Tetragonal Mo5P4 from first principles

Mo5P4 was built from Cr5P4 (I4/m) by replacing Cr by Mo.

Method
VASP relaxed the cell in r2SCAN, with PBE PAW potentials (P, Mo_sv), a 450 eV cutoff, Gaussian smearing of 0.1 eV. A copy was also relaxed with PBEsol (Quantum ESPRESSO) and the machine-learned potential PET-OMat-S.

Computing times, on virtual CPUs of a shared Intel Xeon server
Method | k-points | One run
r2SCAN (VASP) | 11×11×11 | not given
r2SCAN (GPAW) | 11×11×11 | 15 min on 8 CPUs
PBEsol (Quantum ESPRESSO) | 11×11×11 | not given
SCAN+rVV10 (VASP) | 11×11×11 | not given
SCAN (VASP) | 11×11×11 | not given
PET-OMat-S | n/a | under 1 s on 1 CPU
PBEsol+DMFT (w2dynamics) | 12×12×12 | not given
One run is the wall time to compute the 9-atom cell from scratch, at fixed geometry with those k-points, plus any analysis of its bands, orbitals and charges, which differs between methods. DMFT's k-points and times are for primitive cells, which can have fewer atoms, and one run covers its bands and all the iterations of its loop.

The formation energy's elemental references include orthorhombic P. The density of states is a broadened average over interpolated bands, and can be 20% or more from the value at the Fermi level itself.

Structure
Tetragonal, I4/m (No. 87), with a = 9.370 Å, c = 3.207 Å
P 8h (0.058, 0.280, 0)
Mo 2a (0, 0, 0), 8h (0.294, 0.380, 0)

Stability
At 0 K, PET-OMat-S finds no imaginary vibration in a supercell of 18 atoms.

Properties
Method | Formation energy (eV/atom) | Volume per atom (Å³) | Bulk modulus (GPa) | Density of states at E_F (states/eV per atom)
r2SCAN | −0.569 | 15.64 | n/a | 0.38
PBEsol | −0.610 | 15.26 | n/a | 0.40
PET-OMat-S | −0.511 | 15.82 | 161 | n/a

It has no band gap in r2SCAN, and the states at the Fermi level are mainly Mo d. Dynamical mean-field theory (PBEsol+DMFT in w2dynamics; U = 3.2 eV and J = 0.53 eV on Mo d; a static U of 2 eV on P p) describes the paramagnet at 600 K. Such results depend on U and J, and some true Mott insulators stay metals. The paramagnet is a Fermi liquid. It has a mass enhancement of 1.1 and no large unscreened d moment.